Computed properties of CaMgPtGe2 (I-4m2)

CaMgPtGe2 was built from SrMgPtGe2 (I-4m2) by replacing Sr by Ca.

We optimised the atoms and lattice with plane-wave r2SCAN, keeping the symmetry. For comparison we relaxed it with the hybrid HSE06.

Computing times, on virtual CPUs of a shared Intel Xeon server
Method | k-points | One run
r2SCAN | 9×9×9 | 72 s on 1 CPU
r2SCAN+SOC | 9×9×9 | 4.2 min on 8 CPUs
HSE06 | 7×7×7 | 1.7 min on 4 CPUs
One run is the wall time to compute the 5-atom cell from scratch, at fixed geometry with those k-points, plus any analysis of its bands, orbitals and charges, which differs between methods.

The plasma energy is the unscreened one, from the bands' slopes on the Fermi surface, which was sampled on a fine grid of its own, and not on the k-mesh. It is not the plasmon's energy, which is shifted by transitions between bands. Among metals that have been measured, Drude fits to optical data mostly come within 10% of such values for simple and noble metals. They are up to about 40% lower for transition metals and their compounds, and lower still for strongly correlated ones. The mean over directions is a root mean square. Spin-orbit coupling can matter with Pt: in tests on metals with 5d elements, it lowered the plasma energy by 5% typically and 17% at most. The resistivity is only the part that phonons cause in a perfect, ordered crystal, by the Boltzmann equation with harmonic phonons and no thermal expansion. In tests, half of 74 compounds measured 1.1 to 2 times r2SCAN's value, or 1.2 to 2.1 times PBEsol's, in part from their defects. A quarter measured more, carbides often several times as much, and a few about a third less than was computed. Spin-orbit coupling is left out, and can matter with Pt: in tests with Ta, W, Re, Ir and Pt, leaving it out put the resistivity 4 to 36% low. The mean over directions is the inverse of the mean conductivity, and is near a polycrystal's value. HSE06 tends to make a metal's bands too wide and its moments too large, so a GGA is often nearer to measurement.

data_CaMgPtGe2
_symmetry_space_group_name_H-M 'I-4m2'
_symmetry_Int_Tables_number 119
_cell_length_a 4.163
_cell_length_b 4.163
_cell_length_c 11.124
_cell_angle_alpha 90
_cell_angle_beta 90
_cell_angle_gamma 90
loop_
_atom_site_label
_atom_site_fract_x
_atom_site_fract_y
_atom_site_fract_z
Mg1 0.5 0 0.25
Ge1 0 0 0.3902
Ca1 0 0 0
Pt1 0 0.5 0.25

Method | Formation energy (eV/atom) | Volume per atom (Å³) | Resistivity from phonons at 300 K (mean over directions), in μΩ cm | Drude plasma energy (mean over directions), in eV
r2SCAN | −0.702 | 19.28 | 14.8 | 4.41
HSE06 | −0.689 | 19.32 | n/a | n/a

It has no band gap in r2SCAN, and the states at the Fermi level are mainly Ge p and Pt d. It has none in HSE06 either.

At 0 K, r2SCAN finds no imaginary vibration in a supercell of 135 atoms.